Relaxed structures: Ga4TeSe3

The amount of Ge in Ga4TeSe3 was varied, by putting it in place of one Ga atom (site 1 of 4) in cells of 48 and 16 atoms. In each cell the atoms and the lattice relaxed.

Ge substituting for Ga (site 1 of 4) in Ga4TeSe3 (P63mc), 4.17% Ge, spin-polarized, relaxed in r2SCAN+D3(BJ) (VASP):
{"group": "P31m", "cell": {"a": 6.668, "c": 32.522}, "sites": [["Ga", "1a", 0, 0, 0.7152], ["Ga", "2b", "1/3", "2/3", 0.7149], ["Ga", "2b", "1/3", "2/3", 0.7892], ["Ga", "3c", 0, 0.3333, 0.291], ["Ga", "3c", 0, 0.3333, 0.2165], ["Ga", "3c", 0, 0.6665, 0.0342], ["Ga", "3c", 0, 0.6665, 0.459], ["Ga", "3c", 0, 0.6665, 0.5338], ["Ga", "3c", 0, 0.6668, 0.9593], ["Ge", "1a", 0, 0, 0.7938], ["Se", "1a", 0, 0, 0.4249], ["Se", "1a", 0, 0, 0.568], ["Se", "2b", "1/3", "2/3", 0.4248], ["Se", "2b", "1/3", "2/3", 0.5682], ["Se", "3c", 0, 0.3332, 0.0685], ["Se", "3c", 0, 0.3332, 0.9251], ["Se", "3c", 0, 0.6504, 0.8255], ["Se", "3c", 0, 0.6667, 0.3253], ["Te", "3c", 0, 0.666, 0.6733], ["Te", "3c", 0, "2/3", 0.1748]]}

Ge substituting for Ga (site 1 of 4) in Ga4TeSe3 (P63mc), 4.17% Ge, spin-polarized, relaxed in rev-vdW-DF2 (VASP):
{"group": "P31m", "cell": {"a": 6.731, "c": 32.428}, "sites": [["Ga", "1a", 0, 0, 0.2857], ["Ga", "2b", "1/3", "2/3", 0.2102], ["Ga", "2b", "1/3", "2/3", 0.2856], ["Ga", "3c", 0, 0.3333, 0.7086], ["Ga", "3c", 0, 0.3333, 0.7841], ["Ga", "3c", 0, 0.6664, 0.5413], ["Ga", "3c", 0, 0.6665, 0.4655], ["Ga", "3c", 0, 0.6665, 0.9655], ["Ga", "3c", 0, 0.6669, 0.0412], ["Ge", "1a", 0, 0, 0.206], ["Se", "1a", 0, 0, 0.4304], ["Se", "1a", 0, 0, 0.5762], ["Se", "2b", "1/3", "2/3", 0.4301], ["Se", "2b", "1/3", "2/3", 0.5763], ["Se", "3c", 0, 0.3331, 0.9303], ["Se", "3c", 0, 0.3333, 0.0763], ["Se", "3c", 0, 0.6519, 0.1729], ["Se", "3c", 0, 0.6667, 0.6735], ["Te", "3c", 0, 0.6648, 0.3282], ["Te", "3c", 0, 0.6667, 0.8266]]}

Ge substituting for Ga (site 1 of 4) in Ga4TeSe3 (P63mc), 12.5% Ge, relaxed in r2SCAN+D3(BJ) (VASP):
16
Lattice="3.773 0 0 -1.8865 3.3195 0.0374 0 0.3535 32.7249" pbc="T T T"
Ga 0.696 0.248 1.346
Se 2.583 1.351 2.488
Se 0.696 0.082 5.681
Ge 0.696 2.165 7.104
Ga 2.583 1.998 9.231
Te 0.696 3.115 10.736
Se 2.583 1.926 14.152
Ga 0.696 3.028 15.301
Ga 0.696 3.002 17.732
Se 2.583 1.874 18.852
Se 0.696 0.7 22.085
Ga 2.583 1.802 23.231
Ga 2.583 1.794 25.652
Te 0.696 0.654 27.024
Se 2.583 1.758 30.511
Ga 0.696 0.629 31.639

Ge substituting for Ga (site 1 of 4) in Ga4TeSe3 (P63mc), 12.5% Ge, relaxed in rev-vdW-DF2 (VASP):
16
Lattice="3.8067 0 0 -1.9034 3.3354 0.0331 0 0.3124 32.7759" pbc="T T T"
Ga 0.702 0.239 1.349
Se 2.606 1.347 2.52
Se 0.702 0.148 5.61
Ge 0.702 2.283 7.043
Ga 2.606 1.868 9.215
Te 0.702 3.003 10.82
Se 2.606 1.913 14.146
Ga 0.702 3.02 15.324
Ga 0.702 2.997 17.778
Se 2.606 1.867 18.93
Se 0.702 0.697 22.103
Ga 2.606 1.804 23.278
Ga 2.606 1.788 25.722
Te 0.702 0.646 27.122
Se 2.606 1.71 30.512
Ga 0.702 0.58 31.671
